Computed properties of Ge3Si5C5Sn3 (Pm)

The starting structure is that of SiC (F-43m), with 3/8 of the Si replaced by Sn and 3/8 of the C replaced by Ge in one ordered arrangement.

Method
r2SCAN: meta-GGA DFT (VASP), gave the structure
PBEsol: plane-wave DFT (GPAW), relaxed for itself
MACE-MPA-0: machine-learned potential, relaxed for itself

Computing times, on virtual CPUs of a shared Intel Xeon server
Method | k-points | One run
r2SCAN (VASP) | 6×10×3 | not given
r2SCAN (GPAW) | 6×10×3 | 8 min on 8 CPUs
PBEsol (GPAW) | 6×10×3 | 2.9 min on 8 CPUs
LAK (VASP) | 6×10×3 | not given
MACE-MPA-0 | n/a | under 1 s on 1 CPU
One run is the wall time to compute the 16-atom cell from scratch, at fixed geometry with those k-points, plus any analysis of its bands, orbitals and charges, which differs between methods.

The formation energy's elemental references include diamond-cubic C. The density of states is a broadened average over interpolated bands, and can be 20% or more from the value at the Fermi level itself.

Structure
The crystal is monoclinic, Pm (No. 6), with a = 6.210 Å, b = 3.482 Å, c = 11.984 Å, β = 99.9°. Its sites are C 1a (0.984, 0, 0.9858), 1b (0.772, 1/2, 0.7621), 1a (0.484, 0, 0.4915), 1b (0.034, 1/2, 0.5093), 1a (0.731, 0, 0.2761); Si 1b (0.489, 1/2, 0.7992), 1a (0.197, 0, 0.5444), 1a (0.917, 0, 0.8206), 1a (0.464, 0, 0.3267), 1b (0.124, 1/2, 0.0349); Ge 1b (0.256, 1/2, 0.2355), 1b (0.463, 1/2, 0.9859), 1a (0.253, 0, 0.7417); Sn 1b (0.924, 1/2, 0.3288), 1a (0.709, 0, 0.0907), 1b (0.699, 1/2, 0.5667).

Properties
Formation energy (eV/atom): r2SCAN gives 0.415, PBEsol gives 0.428, MACE-MPA-0 gives 0.353
Bulk modulus (GPa): MACE-MPA-0 gives 105
Density of states within 0.4 eV of E_F (states/eV per atom): r2SCAN gives 0.12, PBEsol gives 0.19

Stability
At 0 K, MACE-MPA-0 finds no imaginary vibration in a supercell of 32 atoms. In r2SCAN it is unstable against its elements.